Relaxed structures: SrMgS2

A uniaxial stress strained SrMgS2 along [11-20]. Positive strain is tensile. Indices refer to the conventional cell of the ordered crystal (R-3m). On the cubic axes of the simpler crystal in which Mg and Sr aren't told apart, [11-20] is of the type <110>. The atoms and the rest of the lattice relaxed, so that the only stress is the imposed one.

SrMgS2 (R-3m), -1% uniaxial strain along [11-20], relaxed in PBE (VASP):
{"group": "C2/m", "cell": {"a": 6.943, "b": 3.955, "c": 6.932, "beta": 109.54}, "sites": [["Mg", "2a", 0, 0, 0], ["S", "4i", 0.2372, 0.5, 0.2159], ["Sr", "2d", 0, 0.5, 0.5]]}

SrMgS2 (R-3m), +1% uniaxial strain along [11-20], relaxed in PBE (VASP):
{"group": "C2/m", "cell": {"a": 6.896, "b": 4.035, "c": 6.897, "beta": 109.42}, "sites": [["Mg", "2a", 0, 0, 0], ["S", "4i", 0.2402, 0.5, 0.2161], ["Sr", "2d", 0, 0.5, 0.5]]}

SrMgS2 (R-3m), +2% uniaxial strain along [11-20], relaxed in PBE (VASP):
{"group": "C2/m", "cell": {"a": 6.874, "b": 4.075, "c": 6.879, "beta": 109.35}, "sites": [["Mg", "2a", 0, 0, 0], ["S", "4i", 0.2417, 0.5, 0.2162], ["Sr", "2d", 0, 0.5, 0.5]]}

SrMgS2 (R-3m), +2% uniaxial strain along [11-20], other dimensions held, relaxed in PBE (VASP):
{"group": "C2/m", "cell": {"a": 6.919, "b": 4.075, "c": 6.914, "beta": 109.49}, "sites": [["Mg", "2a", 0, 0, 0], ["S", "4i", 0.241, 0.5, 0.2164], ["Sr", "2d", 0, 0.5, 0.5]]}
